WAsBi (I4/mmm)

This crystal was derived from MoSbBi (C2/m) by replacing Mo by W, then replacing Sb by As.

We optimised the atoms and lattice with plane-wave r2SCAN+rVV10 in VASP, keeping the symmetry. We then ran the hybrid HSE06 (VASP) on the result.

Computing times, on virtual CPUs of a shared Intel Xeon server
Method | k-points | One run
r2SCAN+rVV10 (VASP) | 10×10×10 | 4.3 min on 2 CPUs
r2SCAN (VASP) | 10×10×10 | 5.5 min on 1 CPU
SCAN+rVV10 (VASP) | 10×10×10 | 4.1 min on 2 CPUs
HSE06 (VASP) | 10×10×10 | 1.8 h on 16 CPUs
One run is the wall time to compute the 6-atom cell from scratch, at fixed geometry with those k-points, plus any analysis of its bands, orbitals and charges, which differs between methods. HSE06 (VASP) takes its exact exchange from every second k-point along each axis.

HSE06 tends to make a metal's bands too wide and its moments too large, so a GGA is often nearer to measurement. The density of states is a broadened average over interpolated bands, and can be 20% or more from the value at the Fermi level itself.

data_WAsBi
_symmetry_space_group_name_H-M 'I4/mmm'
_symmetry_Int_Tables_number 139
_cell_length_a 3.225
_cell_length_b 3.225
_cell_length_c 25.966
_cell_angle_alpha 90
_cell_angle_beta 90
_cell_angle_gamma 90
loop_
_atom_site_label
_atom_site_fract_x
_atom_site_fract_y
_atom_site_fract_z
W1 0 0 0.221
As1 0 0 0.3324
Bi1 0 0 0.0595

Property | r2SCAN+rVV10 | HSE06
Formation energy (eV/atom) | 0.172 | n/a
Volume per atom (Å³) | 22.50 | n/a
Density of states at E_F (states/eV per atom) | 0.67 | 0.54

It has no band gap in r2SCAN+rVV10. It has none in HSE06 either.

In r2SCAN+rVV10 it is unstable against its elements.